Tetragonal GdCo4As2 from first principles

The starting structure is that of ErNi4P2 (P42/mnm), with Er replaced by Gd, Ni replaced by Co, and P replaced by As.

VASP relaxed the atoms and the lattice in PBE+U, with PBE PAW potentials (Co, As, Gd), a 520 eV cutoff, Gaussian smearing of 0.1 eV, U = 6 eV on Gd f and 4×4×7 k-points along the computed cell's own vectors. The spins are collinear and spin–orbit coupling is left out, so no moment has an orbital part. An atom's moment is the part within a sphere round it, so the atoms' moments needn't add up to the cell's. In a test, such moments on V to Ni lay typically 0.2 to 0.4 μB from measured ordered moments. In a test, a search of spin orders like the one below ended with antiparallel spins for three in four known antiferromagnets, and with parallel ones for seven in eight ferromagnets.

Computing times, on virtual CPUs of a shared server
Method | k-points | Work | Runs | Total CPU time
PBE+U (VASP) | 4×4×7 | 1 cell of 14 atoms, relaxed | 4 | 5.1 h
A total includes any relaxation, mostly from another method's geometry, and further runs for band edges, spin states, other properties or references, whose cells and meshes can differ.

The PBE+U formation energy is against the pure elements, each relaxed by the same method, and has no fitted corrections. In a test on known compounds, such values lay typically 0.05 eV per atom from measured enthalpies, and over 0.18 in one case of ten. It doesn't show whether the crystal is stable against other compounds.

The crystal is tetragonal (P42/mnm). Its 14-atom cell in fractional coordinates:
a, b, c = 7.297, 7.297, 3.704 Å; α, β, γ = 90°, 90°, 90°
Co 0.1491 0.5817 0.5
Co 0.8509 0.4183 0.5
Co 0.3509 0.0817 0
Co 0.6491 0.9183 0
Co 0.5817 0.1491 0.5
Co 0.4183 0.8509 0.5
Co 0.0817 0.3509 0
Co 0.9183 0.6491 0
As 0.7214 0.7214 0.5
As 0.2786 0.2786 0.5
As 0.7786 0.2214 0
As 0.2214 0.7786 0
Gd 0.5 0.5 0
Gd 0 0 0.5

Spin moments in μB, in the same order of atoms:
PBE+U: −0.71 −0.71 −0.71 −0.71 −0.71 −0.71 −0.71 −0.71 −0.01 −0.01 −0.01 −0.01 6.91 6.91

Net spin moment of the 14-atom cell: PBE+U gives 8.86 μB
Formation energy: PBE+U gives −0.473 eV/atom
Volume: PBE+U gives 14.09 Å³ per atom

In PBE+U the state given has antiparallel spins that don't cancel, and no gap or one of under 0.1 eV. Its spins started with sizes of 2.5 μB on Co and 7 μB on Gd. The crystal was first relaxed from a start with the spin of Gd opposed to those of the 3d metals, and two other patterns of signs were then tried at that geometry. The first state is the one given. The nearest other had parallel spins, with a net moment of 18.78 μB for this cell, and lay 3 meV per atom of Co or Gd above it. So small a difference leaves the true order open. The relaxation kept the symmetry of the atoms and their starting spins. Any distortions of under 0.02 Å were then averaged out.